Relaxed structures from a DFT study of S on O's site in HfO2 (P21/c)

They can include metastable forms and reference structures, such as a clean host or a free molecule. Learned potentials proposed many of the starting structures, and made any amorphous part.

A periodic cell (Hf24O47S), relaxed in r2SCAN:
72
Lattice="5.9776 -5.1817 -5.2301 5.9776 5.1817 -5.2301 3.3847 0 10.4407" pbc="T T T"
O 8.464 0.861 -7.024
Hf 10.19 -0.226 -6.765
Hf 7.325 2.418 -6.367
Hf 7.282 -2.781 -6.312
O 9.022 -1.753 -6.058
O 10.838 1.199 -5.275
O 6.215 -1.192 -5.213
O 11.342 -1.279 -5.116
O 6.222 3.96 -5.124
O 8.083 1.839 -4.478
O 8.023 -3.444 -4.412
Hf 9.75 -2.373 -4.158
Hf 6.942 0.363 -3.853
Hf 11.945 0.15 -3.639
O 8.663 -0.775 -3.51
O 5.317 1.361 -2.78
O 5.257 -3.954 -2.722
O 10.418 1.353 -2.714
S 6.031 -1.399 -2.509
O 10.882 -1.343 -2.489
O 5.793 3.836 -2.506
O 7.664 0.945 -1.89
O 7.621 -4.389 -1.78
O 12.698 0.819 -1.76
O 2.47 0.895 -1.82
Hf 4.149 -0.163 -1.495
Hf 9.286 -0.226 -1.54
Hf 14.442 -0.217 -1.541
Hf 6.441 2.374 -1.118
Hf 6.51 -3.024 -0.898
O 8.195 -1.777 -0.767
O 3.056 -1.686 -0.813
O 8.161 3.458 -0.813
O 9.952 1.231 -0.133
O 4.864 1.267 -0.13
O 10.494 -1.267 0.111
O 5.35 -1.254 0.185
O 7.184 1.699 0.77
O 12.241 1.722 0.797
O 7.218 -3.515 0.943
Hf 8.936 -2.368 1.111
Hf 3.823 -2.333 1.107
Hf 8.887 2.798 1.064
Hf 0.878 0.215 1.535
Hf 6.01 0.222 1.521
Hf 11.105 0.197 1.508
O 2.627 -0.851 1.809
O 7.737 -0.86 1.791
O 12.824 -0.877 1.791
O 7.705 4.274 1.823
O 9.543 -3.848 2.502
O 4.433 1.338 2.492
O 9.549 1.337 2.465
O 4.935 -1.331 2.75
O 10.046 -1.334 2.69
O 10.038 3.86 2.699
O 6.744 0.872 3.416
Hf 3.386 -0.237 3.705
Hf 8.467 -0.197 3.665
Hf 5.541 -2.83 4.124
Hf 5.572 2.373 4.142
O 7.276 -1.739 4.361
O 7.295 3.451 4.402
O 9.139 1.321 5.042
O 9.102 -3.909 5.098
O 4.009 1.241 5.115
O 4.49 -1.274 5.336
O 6.318 1.724 6.022
Hf 7.974 -2.42 6.206
Hf 8.028 2.823 6.291
Hf 5.145 0.212 6.735
O 6.849 -0.866 7.003

A periodic cell (Hf24O47S, charge +2), relaxed in r2SCAN:
72
Lattice="5.9776 -5.1817 -5.2301 5.9776 5.1817 -5.2301 3.3847 0 10.4407" pbc="T T T"
O 8.465 0.909 -7.04
Hf 10.184 -0.178 -6.749
Hf 7.309 2.43 -6.365
Hf 7.311 -2.773 -6.339
O 8.995 -1.658 -5.981
O 6.181 -1.095 -5.288
O 10.842 1.2 -5.227
O 11.354 -1.292 -5.111
O 6.206 3.997 -5.112
O 8.167 -3.604 -4.549
O 8.086 1.727 -4.479
Hf 9.823 -2.478 -4.216
Hf 9.77 2.837 -4.144
Hf 6.768 0.44 -3.859
Hf 11.939 0.146 -3.625
O 8.214 -1.135 -3.348
S 6.772 -1.931 -2.95
O 5.287 1.339 -2.758
O 10.344 1.315 -2.701
O 5.217 -3.761 -2.637
O 10.711 -1.321 -2.548
O 5.768 3.874 -2.501
O 2.536 0.917 -1.854
O 7.591 0.87 -1.898
O 12.686 0.824 -1.77
O 7.594 -4.422 -1.725
Hf 4.136 -0.151 -1.498
Hf 14.449 -0.208 -1.546
Hf 9.285 -0.187 -1.439
Hf 6.476 2.405 -1.109
Hf 6.517 -2.971 -0.8
O 3.026 -1.662 -0.786
O 8.202 3.428 -0.817
O 8.183 -1.726 -0.681
O 9.948 1.245 -0.106
O 4.89 1.269 -0.134
O 5.379 -1.273 0.026
O 10.51 -1.247 0.099
O 7.198 1.7 0.761
O 12.262 1.737 0.758
O 7.253 -3.54 0.968
Hf 8.978 -2.371 1.128
Hf 8.895 2.814 1.075
Hf 6.04 0.204 1.502
Hf 11.116 0.228 1.517
Hf 0.896 0.251 1.565
O 2.584 -0.89 1.824
O 7.741 -0.867 1.789
O 12.825 -0.836 1.817
O 7.687 4.251 1.85
O 9.61 -3.871 2.494
O 4.443 1.309 2.476
O 9.545 1.351 2.475
O 4.933 -1.352 2.668
O 10.063 -1.332 2.669
O 10.069 3.874 2.69
O 6.736 0.894 3.383
Hf 8.46 -0.163 3.625
Hf 3.381 -0.231 3.692
Hf 5.526 -2.824 4.095
Hf 5.56 2.385 4.125
O 7.251 -1.722 4.326
O 7.261 3.494 4.415
O 9.089 1.394 5.049
O 9.14 -3.867 5.089
O 4.025 1.25 5.109
O 4.525 -1.262 5.322
O 6.324 1.723 5.998
Hf 7.982 -2.414 6.109
Hf 7.998 2.882 6.281
Hf 5.178 0.212 6.71
O 7.061 -0.858 7.063

A periodic cell (Hf24O47S, charge +4), relaxed in r2SCAN:
72
Lattice="5.9776 -5.1817 -5.2301 5.9776 5.1817 -5.2301 3.3847 0 10.4407" pbc="T T T"
Hf 10.247 -0.187 -6.798
O 8.362 0.768 -6.806
O 8.861 -1.538 -5.888
O 10.815 1.199 -5.293
O 6.147 -1.386 -5.154
O 11.274 -1.279 -5.128
O 6.215 3.931 -5.126
Hf 7.651 -0.053 -4.896
O 8.028 -3.466 -4.439
O 8.026 1.812 -4.36
Hf 9.774 -2.474 -4.086
Hf 9.746 2.799 -4.122
Hf 11.948 0.173 -3.652
O 8.64 -0.887 -3.376
O 5.328 -3.635 -2.668
S 6.387 0.111 -2.673
O 10.351 1.295 -2.703
O 5.322 1.338 -2.63
O 10.911 -1.377 -2.481
O 5.767 3.862 -2.504
O 7.584 -4.398 -1.762
O 12.674 0.841 -1.794
O 2.487 0.894 -1.813
O 7.45 0.74 -1.668
Hf 14.39 -0.217 -1.574
Hf 9.399 -0.283 -1.489
Hf 4.065 -0.213 -1.394
Hf 11.458 2.35 -1.12
Hf 6.422 2.53 -0.953
Hf 6.495 -2.912 -0.93
O 8.152 -1.771 -0.831
O 3.001 -1.746 -0.788
O 8.197 3.391 -0.847
O 9.913 1.204 -0.123
O 4.826 1.265 -0.077
O 5.359 -1.291 0.029
O 10.472 -1.289 0.119
O 12.194 1.691 0.831
O 7.138 1.766 0.84
O 7.181 -3.506 0.851
Hf 8.913 -2.404 1.099
Hf 8.904 2.791 1.089
Hf 0.924 0.218 1.549
Hf 6.003 0.187 1.503
Hf 11.047 0.159 1.532
O 7.729 -0.865 1.748
O 12.832 -0.858 1.824
O 2.638 -0.817 1.778
O 7.695 4.293 1.79
O 9.555 -3.879 2.478
O 4.417 1.3 2.531
O 9.56 1.348 2.466
O 4.919 -1.364 2.69
O 10.012 -1.358 2.729
O 10.037 3.885 2.68
O 6.715 0.839 3.389
Hf 3.378 -0.223 3.698
Hf 8.379 -0.228 3.657
Hf 10.588 -2.891 4.106
Hf 5.583 2.331 4.147
Hf 10.598 2.506 4.099
O 7.207 -1.752 4.372
O 7.304 3.428 4.419
O 9.193 1.201 5.011
O 9.072 -3.972 5.098
O 4.03 1.233 5.137
O 4.511 -1.278 5.332
O 6.382 1.666 6.021
Hf 7.901 -2.475 6.172
Hf 8.043 2.82 6.245
Hf 5.165 0.194 6.718
O 7.074 -0.886 7.128

A periodic cell (Hf24O47S, charge -2), relaxed in r2SCAN:
72
Lattice="5.9776 -5.1817 -5.2301 5.9776 5.1817 -5.2301 3.3847 0 10.4407" pbc="T T T"
O 8.458 0.838 -7.044
Hf 10.194 -0.233 -6.776
Hf 7.317 -2.814 -6.33
Hf 7.356 2.407 -6.344
O 9.041 -1.773 -6.074
O 6.209 -1.206 -5.279
O 10.829 1.193 -5.285
O 11.357 -1.28 -5.125
O 6.234 3.963 -5.12
O 8.122 1.802 -4.509
O 8.049 -3.446 -4.431
Hf 9.756 -2.365 -4.163
Hf 6.85 0.421 -3.77
Hf 11.941 0.168 -3.652
O 8.761 -0.719 -3.538
O 5.21 -3.996 -2.739
S 6.176 -1.482 -2.657
O 5.142 1.419 -2.665
O 10.425 1.374 -2.713
O 10.932 -1.345 -2.49
O 5.831 3.861 -2.506
O 7.629 0.932 -1.867
O 7.6 -4.387 -1.762
O 2.476 0.833 -1.815
O 12.705 0.825 -1.769
Hf 4.295 -0.25 -1.601
Hf 9.292 -0.227 -1.577
Hf 14.454 -0.229 -1.546
Hf 6.409 2.374 -1.108
Hf 6.454 -2.973 -0.91
O 3.036 -1.683 -0.806
O 8.191 -1.745 -0.762
O 8.166 3.448 -0.809
O 4.881 1.238 -0.096
O 9.951 1.228 -0.146
O 10.507 -1.273 0.093
O 5.385 -1.271 0.174
O 7.195 1.704 0.787
O 12.239 1.717 0.78
O 7.21 -3.506 0.934
Hf 8.93 -2.368 1.09
Hf 3.791 -2.321 1.073
Hf 8.893 2.793 1.062
Hf 6 0.226 1.515
Hf 11.118 0.187 1.494
Hf 0.871 0.242 1.553
O 7.736 -0.863 1.784
O 12.833 -0.886 1.781
O 2.625 -0.838 1.82
O 7.712 4.284 1.81
O 9.556 1.317 2.449
O 9.536 -3.854 2.497
O 4.427 1.349 2.509
O 10.058 -1.355 2.657
O 4.928 -1.312 2.742
O 10.035 3.837 2.695
O 6.753 0.871 3.403
Hf 3.367 -0.23 3.708
Hf 8.488 -0.21 3.657
Hf 5.536 -2.819 4.114
Hf 5.59 2.365 4.147
O 7.254 -1.734 4.345
O 7.303 3.456 4.393
O 9.107 1.316 5.032
O 9.112 -3.919 5.09
O 4.009 1.242 5.119
O 4.492 -1.275 5.334
O 6.34 1.701 6.003
Hf 7.996 -2.422 6.191
Hf 8.078 2.809 6.297
Hf 5.169 0.216 6.762
O 6.873 -0.875 6.97

A periodic cell (Hf24O47S, charge -1, atomic moments summing to 0.7 μB), relaxed in r2SCAN:
72
Lattice="5.9776 -5.1817 -5.2301 5.9776 5.1817 -5.2301 3.3847 0 10.4407" pbc="T T T"
O 8.464 0.865 -7.013
Hf 10.229 -0.212 -6.743
Hf 7.32 2.414 -6.354
Hf 7.295 -2.782 -6.325
O 9.026 -1.752 -6.067
O 6.223 -1.193 -5.222
O 10.686 1.253 -5.239
O 11.306 -1.32 -5.116
O 6.212 3.966 -5.129
O 8.026 -3.443 -4.439
O 8.027 1.863 -4.442
Hf 9.747 -2.37 -4.154
Hf 9.797 2.836 -4.119
Hf 6.928 0.345 -3.836
Hf 11.942 0.167 -3.702
O 8.663 -0.767 -3.511
O 5.312 1.359 -2.776
O 5.254 -3.981 -2.743
O 10.407 1.348 -2.692
S 6.022 -1.436 -2.496
O 10.886 -1.347 -2.499
O 5.819 3.831 -2.51
O 7.654 0.927 -1.864
O 7.692 -4.342 -1.843
O 12.696 0.814 -1.76
O 2.474 0.881 -1.822
Hf 14.436 -0.212 -1.554
Hf 4.162 -0.185 -1.492
Hf 9.293 -0.237 -1.538
Hf 11.518 2.34 -1.111
Hf 6.441 2.374 -1.114
Hf 6.49 -3.106 -0.847
O 8.221 -1.797 -0.77
O 3.039 -1.684 -0.811
O 8.169 3.454 -0.821
O 9.952 1.229 -0.121
O 4.864 1.256 -0.135
O 10.52 -1.258 0.111
O 5.336 -1.247 0.19
O 7.18 1.717 0.782
O 12.246 1.726 0.8
O 7.192 -3.434 1.009
Hf 8.937 -2.359 1.099
Hf 8.892 2.803 1.065
Hf 0.891 0.22 1.531
Hf 6.011 0.22 1.513
Hf 11.116 0.2 1.519
O 12.835 -0.876 1.797
O 2.632 -0.841 1.799
O 7.754 -0.828 1.783
O 7.716 4.294 1.801
O 9.55 -3.847 2.491
O 4.451 1.335 2.481
O 9.549 1.34 2.471
O 4.947 -1.336 2.747
O 10.05 -1.331 2.686
O 10.04 3.857 2.699
O 6.742 0.864 3.424
Hf 3.386 -0.233 3.687
Hf 8.468 -0.199 3.667
Hf 5.571 2.378 4.135
O 7.283 -1.746 4.359
O 7.302 3.443 4.394
O 9.128 1.311 5.05
O 9.104 -3.902 5.082
O 4.016 1.241 5.111
O 4.497 -1.277 5.336
O 6.319 1.728 6.024
Hf 7.986 -2.424 6.208
Hf 8.032 2.828 6.293
Hf 5.148 0.211 6.731
O 6.849 -0.87 6.998

A periodic cell (Hf24O47S, charge +1, atomic moments summing to 0.8 μB), relaxed in r2SCAN:
72
Lattice="5.9776 -5.1817 -5.2301 5.9776 5.1817 -5.2301 3.3847 0 10.4407" pbc="T T T"
O 8.46 0.873 -7.024
Hf 10.167 -0.22 -6.752
Hf 7.317 2.434 -6.375
Hf 7.28 -2.786 -6.309
O 9.02 -1.739 -6.058
O 10.844 1.193 -5.269
O 6.193 -1.197 -5.184
O 11.343 -1.287 -5.118
O 6.226 3.963 -5.127
O 8.078 1.85 -4.468
O 8.021 -3.434 -4.412
Hf 9.755 -2.379 -4.153
Hf 6.954 0.364 -3.886
Hf 11.939 0.135 -3.628
O 8.669 -0.774 -3.515
O 5.329 1.361 -2.786
O 5.277 -3.826 -2.72
O 10.392 1.342 -2.711
S 6.106 -1.396 -2.464
O 10.882 -1.352 -2.485
O 5.776 3.872 -2.507
O 7.587 0.843 -1.864
O 7.611 -4.413 -1.77
O 12.685 0.808 -1.756
O 2.472 0.893 -1.815
Hf 4.136 -0.152 -1.484
Hf 9.304 -0.241 -1.531
Hf 14.437 -0.22 -1.545
Hf 11.497 2.345 -1.125
Hf 6.426 2.388 -1.111
O 8.175 3.417 -0.851
Hf 6.54 -3.048 -0.85
O 8.199 -1.789 -0.758
O 3.065 -1.691 -0.817
O 9.945 1.22 -0.136
O 4.854 1.271 -0.131
O 10.491 -1.272 0.114
O 5.366 -1.25 0.17
O 7.175 1.707 0.765
O 12.231 1.727 0.783
O 7.228 -3.525 0.976
Hf 8.946 -2.37 1.128
Hf 3.83 -2.329 1.098
Hf 8.884 2.792 1.058
Hf 0.893 0.22 1.527
Hf 6.016 0.224 1.519
Hf 11.095 0.198 1.508
O 7.746 -0.853 1.785
O 2.633 -0.835 1.787
O 12.839 -0.841 1.787
O 7.705 4.27 1.814
O 9.556 -3.849 2.505
O 4.431 1.333 2.496
O 9.545 1.341 2.462
O 4.932 -1.339 2.733
O 10.052 -1.328 2.706
O 10.044 3.865 2.69
O 6.743 0.867 3.416
Hf 3.392 -0.238 3.698
Hf 8.461 -0.188 3.658
Hf 5.572 2.365 4.148
O 7.267 -1.747 4.335
O 7.296 3.446 4.404
O 9.143 1.325 5.034
O 9.097 -3.911 5.095
O 4.01 1.232 5.121
O 4.494 -1.279 5.328
O 6.319 1.726 6.033
Hf 7.934 -2.415 6.16
Hf 8.023 2.832 6.286
Hf 5.143 0.21 6.731
O 6.893 -0.86 7.011

A periodic cell (Hf24O47S, charge +3, atomic moments summing to 0.8 μB), relaxed in r2SCAN:
72
Lattice="5.9776 -5.1817 -5.2301 5.9776 5.1817 -5.2301 3.3847 0 10.4407" pbc="T T T"
Hf 10.241 -0.194 -6.778
O 8.351 0.771 -6.792
O 8.841 -1.528 -5.883
O 10.826 1.212 -5.311
O 6.13 -1.381 -5.176
O 11.279 -1.296 -5.154
O 6.224 3.927 -5.116
Hf 7.631 -0.04 -4.854
O 8.01 -3.411 -4.406
O 8.026 1.832 -4.351
Hf 9.793 -2.467 -4.079
Hf 9.752 2.823 -4.142
Hf 11.949 0.181 -3.677
O 8.787 -0.795 -3.421
O 5.323 -3.606 -2.68
O 10.367 1.315 -2.71
S 6.445 -0.286 -2.571
O 10.957 -1.378 -2.471
O 5.144 1.52 -2.525
O 5.805 3.943 -2.502
O 7.579 -4.389 -1.757
O 12.675 0.838 -1.805
O 2.439 0.869 -1.788
Hf 14.381 -0.236 -1.566
O 7.396 0.588 -1.594
Hf 9.428 -0.28 -1.486
Hf 4.096 -0.142 -1.43
Hf 11.457 2.354 -1.135
Hf 6.495 -2.87 -0.972
Hf 6.381 2.464 -1.037
O 8.226 -1.822 -0.853
O 8.196 3.34 -0.907
O 3.029 -1.735 -0.815
O 9.921 1.204 -0.127
O 5.365 -1.273 0.039
O 4.806 1.255 -0.024
O 10.492 -1.283 0.128
O 7.164 -3.474 0.842
O 12.197 1.686 0.819
O 7.122 1.766 0.816
Hf 8.913 -2.412 1.093
Hf 8.876 2.78 1.062
Hf 0.912 0.23 1.546
Hf 6 0.195 1.507
Hf 11.059 0.155 1.542
O 7.739 -0.855 1.732
O 12.838 -0.86 1.842
O 2.647 -0.785 1.754
O 7.702 4.31 1.76
O 9.538 -3.875 2.481
O 9.559 1.35 2.455
O 4.417 1.307 2.553
O 4.915 -1.353 2.689
O 10.013 -1.359 2.723
O 10.021 3.882 2.677
O 6.725 0.841 3.389
Hf 8.391 -0.221 3.65
Hf 3.358 -0.23 3.697
Hf 10.584 -2.88 4.11
Hf 10.615 2.524 4.101
Hf 5.597 2.332 4.164
O 7.205 -1.752 4.351
O 7.316 3.412 4.416
O 9.204 1.201 5.015
O 9.068 -3.975 5.096
O 4.024 1.219 5.146
O 4.495 -1.286 5.327
O 6.361 1.674 6.035
Hf 7.89 -2.462 6.169
Hf 8.07 2.781 6.306
Hf 5.152 0.19 6.723
O 7.034 -0.881 7.099

A periodic cell (Hf24O47S), relaxed in r2SCAN:
72
Lattice="5.9776 -5.1817 -5.2301 5.9776 5.1817 -5.2301 3.3847 0 10.4407" pbc="T T T"
O 8.488 0.858 -7.036
Hf 10.238 -0.197 -6.779
Hf 7.289 -2.781 -6.305
Hf 7.321 2.373 -6.334
O 9.02 -1.712 -6.047
O 10.755 1.318 -5.338
O 6.221 -1.254 -5.113
O 11.316 -1.252 -5.144
O 6.233 3.924 -5.146
O 8.025 -3.453 -4.382
O 8.005 1.763 -4.396
Hf 9.764 -2.368 -4.162
Hf 9.737 2.798 -4.126
Hf 12.019 0.244 -3.784
Hf 6.866 0.212 -3.71
O 8.588 -0.862 -3.442
O 5.285 -3.807 -2.772
O 5.293 1.324 -2.747
O 10.396 1.302 -2.736
O 5.755 3.772 -2.573
O 10.908 -1.351 -2.539
O 5.751 -1.284 -2.513
O 7.573 0.797 -1.787
O 12.708 0.773 -1.818
O 2.47 0.886 -1.803
Hf 9.344 -0.227 -1.554
Hf 14.46 -0.223 -1.577
Hf 4.179 -0.153 -1.541
S 7.331 -4.702 -1.27
Hf 6.482 2.382 -1.121
Hf 6.294 -2.583 -1.018
O 8.366 3.223 -0.922
O 8.141 -1.753 -0.834
O 3.053 -1.72 -0.823
O 10.016 1.208 -0.117
O 4.882 1.297 -0.136
O 10.466 -1.28 0.084
O 5.294 -1.164 0.125
O 12.301 1.716 0.783
O 7.16 1.799 0.822
O 7.019 -3.199 1.017
Hf 8.934 2.781 1.048
Hf 8.864 -2.368 1.085
Hf 0.879 0.176 1.477
Hf 11.129 0.195 1.509
Hf 6.036 0.261 1.513
O 7.797 -0.744 1.74
O 7.784 4.364 1.696
O 12.853 -0.858 1.765
O 2.656 -0.813 1.802
O 9.534 -3.836 2.474
O 4.438 1.312 2.5
O 9.566 1.34 2.483
O 5.025 -1.402 2.678
O 10.037 -1.34 2.71
O 10.058 3.844 2.693
O 6.724 0.838 3.437
Hf 3.581 -0.313 3.714
Hf 8.469 -0.205 3.678
Hf 5.617 -2.88 4.103
Hf 5.573 2.394 4.131
O 7.331 -1.771 4.347
O 7.322 3.425 4.359
O 9.114 -3.938 5.071
O 4.033 1.229 5.111
O 9.121 1.252 5.081
O 4.581 -1.282 5.326
O 6.311 1.743 6.031
Hf 8.02 -2.369 6.283
Hf 8.036 2.79 6.276
Hf 5.137 0.229 6.737
O 6.857 -0.845 6.998

A periodic cell (Hf24O47S, charge +2), relaxed in r2SCAN:
72
Lattice="5.9776 -5.1817 -5.2301 5.9776 5.1817 -5.2301 3.3847 0 10.4407" pbc="T T T"
O 8.518 0.917 -7.05
Hf 10.196 -0.215 -6.73
Hf 7.271 -2.777 -6.324
Hf 7.305 2.388 -6.345
O 8.985 -1.715 -6.046
O 10.772 1.329 -5.312
O 6.215 3.93 -5.16
O 11.241 -1.321 -5.121
O 6.215 -1.245 -5.132
O 7.983 -3.454 -4.375
O 7.99 1.801 -4.394
Hf 9.709 -2.403 -4.153
Hf 9.706 2.821 -4.122
Hf 11.885 0.103 -3.706
Hf 6.86 0.24 -3.731
O 8.585 -0.832 -3.467
O 5.463 -3.792 -2.729
O 10.373 1.308 -2.736
O 5.291 1.394 -2.738
O 10.883 -1.351 -2.526
O 5.731 -1.24 -2.543
O 5.857 3.921 -2.484
O 12.742 0.883 -1.926
O 7.558 0.805 -1.801
O 2.461 0.9 -1.816
Hf 9.3 -0.206 -1.559
Hf 14.439 -0.215 -1.609
Hf 4.156 -0.14 -1.543
Hf 6.268 -2.572 -1.12
Hf 6.451 2.372 -1.116
O 8.155 -1.808 -0.904
O 8.28 3.32 -0.928
O 3.02 -1.66 -0.766
S 7.41 -4.704 -0.556
O 10.016 1.232 -0.129
O 4.859 1.257 -0.122
O 5.337 -1.228 0.096
O 10.487 -1.25 0.079
O 7.262 -3.508 0.679
O 7.193 1.723 0.768
O 12.346 1.692 0.753
Hf 8.921 2.777 1.045
Hf 9.016 -2.315 1.051
Hf 0.824 0.16 1.398
Hf 6.038 0.243 1.484
Hf 11.157 0.229 1.509
O 7.736 -0.906 1.735
O 12.885 -0.848 1.813
O 7.688 4.243 1.789
O 2.59 -0.736 1.913
O 9.536 -3.818 2.436
O 4.438 1.303 2.495
O 9.572 1.331 2.462
O 5.002 -1.398 2.671
O 10.061 -1.314 2.692
O 10.037 3.86 2.68
O 6.761 0.865 3.372
Hf 3.619 -0.291 3.711
Hf 8.476 -0.209 3.664
Hf 5.611 -2.865 4.109
Hf 5.62 2.386 4.109
O 7.306 -1.721 4.383
O 7.292 3.493 4.405
O 9.093 -3.933 5.051
O 4.092 1.258 5.086
O 9.119 1.265 5.063
O 4.556 -1.274 5.316
O 6.341 1.736 6.01
Hf 8.031 -2.346 6.262
Hf 8.025 2.812 6.285
Hf 5.152 0.227 6.732
O 6.838 -0.868 7.016

A periodic cell (Hf24O47S, charge +4), relaxed in r2SCAN:
72
Lattice="5.9776 -5.1817 -5.2301 5.9776 5.1817 -5.2301 3.3847 0 10.4407" pbc="T T T"
O 8.51 0.881 -7.052
Hf 10.17 -0.254 -6.747
Hf 7.272 -2.746 -6.308
Hf 7.292 2.335 -6.34
O 9.017 -1.722 -5.913
O 10.72 1.258 -5.286
O 11.405 -1.253 -5.167
O 6.174 3.875 -5.156
O 6.219 -1.266 -5.079
O 8.003 1.665 -4.408
O 8.028 -3.413 -4.191
Hf 10.006 -2.477 -4.224
Hf 9.644 2.799 -4.08
Hf 12.008 0.208 -3.744
Hf 6.721 0.259 -3.701
O 8.355 -1.162 -3.277
O 5.264 1.346 -2.735
O 10.394 1.282 -2.733
O 5.451 -3.919 -2.635
O 10.854 -1.337 -2.569
S 8.142 -2.6 -2.489
O 5.683 -1.292 -2.465
O 5.82 3.85 -2.536
O 7.672 0.89 -1.881
O 12.789 0.939 -1.945
O 2.457 0.91 -1.748
Hf 14.439 -0.23 -1.583
Hf 4.126 -0.185 -1.505
Hf 9.424 -0.091 -1.489
Hf 6.528 2.388 -1.139
Hf 6.123 -2.702 -0.972
O 8.077 -1.672 -0.896
O 8.191 3.556 -0.805
O 2.981 -1.694 -0.718
O 4.938 1.268 -0.156
O 10.04 1.276 -0.113
O 10.409 -1.272 0.08
O 5.267 -1.255 0.166
O 7.247 -3.624 0.494
O 7.256 1.682 0.727
O 12.38 1.63 0.771
Hf 8.934 -2.453 1.051
Hf 8.926 2.812 1.091
Hf 0.765 0.058 1.414
Hf 6.127 0.193 1.492
Hf 11.132 0.189 1.525
O 7.732 -1.008 1.789
O 7.697 4.254 1.813
O 12.819 -0.932 1.856
O 2.542 -0.766 1.945
O 9.537 -3.858 2.449
O 4.593 1.224 2.434
O 9.57 1.302 2.474
O 4.957 -1.418 2.732
O 10.065 -1.359 2.721
O 10.028 3.835 2.714
O 6.825 0.866 3.371
Hf 3.596 -0.319 3.72
Hf 8.491 -0.239 3.686
Hf 5.608 2.356 4.084
Hf 5.665 -2.838 4.152
O 7.234 3.511 4.425
O 7.314 -1.71 4.471
O 3.988 1.248 5.017
O 9.164 -3.942 5.098
O 9.09 1.243 5.089
O 4.557 -1.273 5.345
O 6.281 1.691 5.984
Hf 8.023 -2.376 6.325
Hf 7.963 2.775 6.277
Hf 5.14 0.201 6.761
O 6.81 -0.901 7.076

A periodic cell (Hf24O47S, charge -2), relaxed in r2SCAN:
72
Lattice="5.9776 -5.1817 -5.2301 5.9776 5.1817 -5.2301 3.3847 0 10.4407" pbc="T T T"
O 8.496 0.882 -7.047
Hf 10.282 -0.199 -6.735
Hf 7.326 -2.828 -6.366
Hf 7.31 2.37 -6.326
O 9.022 -1.703 -6.037
O 10.669 1.265 -5.254
O 6.251 -1.278 -5.109
O 11.334 -1.314 -5.1
O 6.207 3.932 -5.136
O 8.152 -3.673 -4.723
O 7.996 1.755 -4.438
Hf 9.703 -2.435 -4.137
Hf 9.725 2.801 -4.107
Hf 11.965 0.194 -3.751
Hf 6.866 0.227 -3.709
O 8.586 -0.819 -3.463
O 5.286 1.328 -2.758
O 5.199 -3.828 -2.75
O 10.411 1.333 -2.71
O 5.734 -1.296 -2.479
O 10.896 -1.329 -2.505
O 5.777 3.796 -2.537
S 8.199 -3.455 -2.183
O 2.533 0.918 -1.948
O 7.641 0.951 -1.886
O 12.738 0.856 -1.836
Hf 4.19 -0.195 -1.541
Hf 9.301 -0.237 -1.536
Hf 14.456 -0.212 -1.55
Hf 6.431 2.37 -1.105
Hf 6.28 -2.796 -0.989
O 3.009 -1.682 -0.793
O 8.147 3.467 -0.769
O 7.962 -1.387 -0.571
O 4.908 1.247 -0.173
O 9.996 1.226 -0.124
O 10.471 -1.294 0.085
O 5.267 -1.244 0.157
O 7.145 -3.42 0.835
O 7.243 1.665 0.759
O 12.298 1.702 0.783
Hf 8.879 -2.345 1.055
Hf 8.911 2.798 1.081
Hf 6.087 0.186 1.488
Hf 11.145 0.198 1.522
Hf 0.868 0.237 1.572
O 12.844 -0.887 1.785
O 7.724 4.299 1.786
O 2.536 -0.93 1.906
O 7.72 -0.946 1.933
O 4.674 1.288 2.414
O 9.539 -3.853 2.466
O 9.563 1.325 2.483
O 4.943 -1.367 2.737
O 10.06 -1.328 2.689
O 10.039 3.853 2.707
O 6.839 0.875 3.418
Hf 3.406 -0.296 3.694
Hf 8.495 -0.243 3.721
Hf 5.591 -2.851 4.133
Hf 5.6 2.355 4.088
O 7.29 -1.724 4.438
O 7.298 3.465 4.384
O 9.096 -3.903 5.09
O 4.066 1.219 5.106
O 9.125 1.248 5.093
O 4.508 -1.306 5.341
O 6.349 1.707 5.974
Hf 8.045 -2.371 6.308
Hf 8.042 2.809 6.281
Hf 5.148 0.221 6.698
O 6.831 -0.894 7.009

A periodic cell (Hf24O47S, charge -1, atomic moments summing to 0.7 μB), relaxed in r2SCAN:
72
Lattice="5.9776 -5.1817 -5.2301 5.9776 5.1817 -5.2301 3.3847 0 10.4407" pbc="T T T"
O 8.491 0.878 -7.054
Hf 10.223 -0.215 -6.74
Hf 7.309 -2.822 -6.37
Hf 7.308 2.367 -6.335
O 9.005 -1.701 -6.025
O 10.715 1.263 -5.288
O 6.244 -1.286 -5.097
O 11.321 -1.282 -5.103
O 6.217 3.92 -5.141
O 8.151 -3.682 -4.722
O 8.016 1.731 -4.455
Hf 9.701 -2.442 -4.127
Hf 9.719 2.795 -4.113
Hf 6.865 0.229 -3.707
Hf 11.955 0.193 -3.724
O 8.569 -0.851 -3.439
O 5.293 1.352 -2.755
O 5.26 -3.846 -2.734
O 10.411 1.326 -2.72
O 5.728 -1.282 -2.475
O 10.88 -1.339 -2.497
O 5.797 3.852 -2.515
S 8.141 -3.532 -2.14
O 2.528 0.931 -1.948
O 7.648 0.972 -1.89
O 12.738 0.852 -1.836
Hf 14.452 -0.222 -1.56
Hf 4.179 -0.171 -1.536
Hf 9.292 -0.229 -1.529
Hf 6.438 2.392 -1.108
Hf 6.264 -2.729 -0.983
O 3.013 -1.684 -0.799
O 8.14 3.531 -0.769
O 7.951 -1.388 -0.575
O 4.913 1.271 -0.174
O 9.996 1.234 -0.128
O 10.457 -1.298 0.089
O 5.259 -1.224 0.162
O 7.252 1.678 0.745
O 7.147 -3.456 0.809
O 12.309 1.688 0.788
Hf 8.873 -2.355 1.058
Hf 8.916 2.807 1.08
Hf 0.868 0.225 1.494
Hf 6.1 0.202 1.483
Hf 11.128 0.194 1.512
O 12.836 -0.895 1.799
O 7.708 4.282 1.803
O 7.715 -0.957 1.933
O 2.551 -0.936 1.895
O 4.662 1.279 2.417
O 9.534 -3.853 2.464
O 9.563 1.327 2.477
O 4.969 -1.381 2.73
O 10.056 -1.327 2.695
O 10.039 3.853 2.702
O 6.84 0.88 3.409
Hf 3.474 -0.321 3.691
Hf 8.491 -0.245 3.723
Hf 5.603 -2.857 4.137
Hf 5.605 2.355 4.093
O 7.297 -1.731 4.449
O 7.296 3.471 4.398
O 9.103 -3.918 5.089
O 4.077 1.209 5.1
O 9.129 1.248 5.093
O 4.525 -1.312 5.34
O 6.357 1.705 5.974
Hf 8.035 -2.372 6.32
Hf 8.038 2.809 6.285
Hf 5.152 0.224 6.7
O 6.834 -0.89 7.015
